Relaxed structures: NiAu4Cu3Sn4

One point defect at a time was put into NiAu4Cu3Sn4: Sn-on-Cu antisite (site 3 of 3); Sn interstitial. The perfect cell has 24 atoms. Its lattice was held, and the atoms relaxed.

NiAu4Cu3Sn4 (Pmmm), relaxed in r2SCAN:
{"group": "Pmmm", "cell": {"a": 4.031, "b": 4.153, "c": 12.795}, "sites": [["Au", "2q", 0, 0, 0.1315], ["Au", "2t", 0.5, 0.5, 0.3654], ["Cu", "1b", 0.5, 0, 0], ["Cu", "1d", 0.5, 0, 0.5], ["Cu", "1g", 0, 0.5, 0.5], ["Ni", "1e", 0, 0.5, 0], ["Sn", "2q", 0, 0, 0.3452], ["Sn", "2t", 0.5, 0.5, 0.1479]]}

NiAu4Cu3Sn4 (Pmmm), relaxed in PBEsol:
{"group": "Pmmm", "cell": {"a": 3.998, "b": 4.11, "c": 12.791}, "sites": [["Au", "2q", 0, 0, 0.1309], ["Au", "2t", 0.5, 0.5, 0.3663], ["Cu", "1b", 0.5, 0, 0], ["Cu", "1d", 0.5, 0, 0.5], ["Cu", "1g", 0, 0.5, 0.5], ["Ni", "1e", 0, 0.5, 0], ["Sn", "2q", 0, 0, 0.3438], ["Sn", "2t", 0.5, 0.5, 0.1494]]}

A neutral Sn-on-Cu antisite (site 3 of 3) in NiAu4Cu3Sn4 (Pmmm), 24-atom cell, relaxed in r2SCAN:
{"group": "Fmmm", "cell": {"a": 8.062, "b": 8.306, "c": 25.589}, "sites": [["Au", "16m", 0, 0.2494, 0.3138], ["Au", "16n", 0.2437, 0, 0.0707], ["Cu", "4a", 0, 0, 0], ["Cu", "8e", 0.25, 0.25, 0], ["Cu", "8f", 0.25, 0.25, 0.25], ["Ni", "8i", 0, 0, 0.2498], ["Sn", "4b", 0, 0, 0.5], ["Sn", "16m", 0, 0.2365, 0.0819], ["Sn", "16n", 0.2486, 0, 0.3216]]}

A neutral Sn-on-Cu antisite (site 3 of 3) in NiAu4Cu3Sn4 (Pmmm), 24-atom cell, relaxed in PBEsol:
{"group": "Fmmm", "cell": {"a": 7.997, "b": 8.221, "c": 25.582}, "sites": [["Au", "16m", 0, 0.2499, 0.1865], ["Au", "16n", 0.243, 0, 0.4298], ["Cu", "4b", 0, 0, 0.5], ["Cu", "8e", 0.25, 0.25, 0], ["Cu", "8f", 0.25, 0.25, 0.25], ["Ni", "8i", 0, 0, 0.25], ["Sn", "4a", 0, 0, 0], ["Sn", "16m", 0, 0.2382, 0.4174], ["Sn", "16n", 0.2487, 0, 0.1775]]}
